Crystal record: Zr4FeNiBi2 (Pm)

This crystal was modelled from Zr4FeNiAs2 (Pm) by replacing As by Bi.

Our DFT code relaxed the cell in r2SCAN, with our DFT code's soft PAW datasets, plane waves to 500 eV, Gaussian smearing of 0.1 eV. A copy was also relaxed with the hybrid HSE06 (our DFT code), PBEsol (VASP) and the machine-learned potential MACE-MPA-0.

Computing times, on virtual CPUs of a shared AMD EPYC server
Method | k-points | One run
r2SCAN (our DFT code) | 7×9×5 | 2.4 min on 1 CPU
r2SCAN (VASP) | 7×9×5 | not given
PBEsol (VASP) | 7×9×5 | not given
MS2 (VASP) | 7×9×5 | not given
HSE06 (our DFT code) | 6×7×4 | 2 min on 4 CPUs
MACE-MPA-0 | n/a | under 1 s on 1 CPU
PBEsol+DMFT (w2dynamics) | 10×6×4 | not given
One run is the wall time to compute the 8-atom cell from scratch, at fixed geometry with those k-points, plus any analysis of its bands, orbitals and charges, which differs between methods. DMFT's k-points and times are for primitive cells, which can have fewer atoms, and one run covers its bands and all the iterations of its loop.

The properties listed below are for a state with no moment on Fe or Ni. HSE06 tends to make a metal's bands too wide and its moments too large, so a GGA is often nearer to measurement. The density of states is a broadened average over interpolated bands, and can be 20% or more from the value at the Fermi level itself. The k-mesh alone can make changes of about 3% in the density of states, so its trend here is hardly resolved.

Method | Formation energy (eV/atom) | Volume per atom (Å³) | Bulk modulus (GPa) | Density of states at E_F (states/eV per atom)
r2SCAN | −0.305 | 20.91 | n/a | 0.70
HSE06 | −0.240 | 20.69 | n/a | 0.51
PBEsol | −0.363 | 20.30 | n/a | 0.79
MACE-MPA-0 | −0.282 | 20.83 | 87 | n/a

It has no band gap in r2SCAN. It has none in HSE06 either. Dynamical mean-field theory (PBEsol+DMFT in w2dynamics; U = 6.6 eV and J = 0.82 eV on Fe d; U = 8.5 eV and J = 0.93 eV on Ni d) describes the paramagnet at 600 K. Such results depend on U and J. The paramagnet is a Fermi liquid. It has a mass enhancement of 1.1 and no large unscreened d moment.

At 0 K, MACE-MPA-0 finds no imaginary vibration in a supercell of 32 atoms.

The crystal is monoclinic, Pm (No. 6), with a = 5.834 Å, b = 3.819 Å, c = 7.853 Å, β = 107.0°. Its sites are Fe 1a (0.630, 0, 0.133); Ni 1b (0.840, 1/2, 0.719); Bi 1a (0.121, 0, 0.641), 1b (0.340, 1/2, 0.223); Zr 1a (0.964, 0, 0.986), 1a (0.573, 0, 0.529), 1b (0.881, 1/2, 0.322), 1b (0.503, 1/2, 0.890).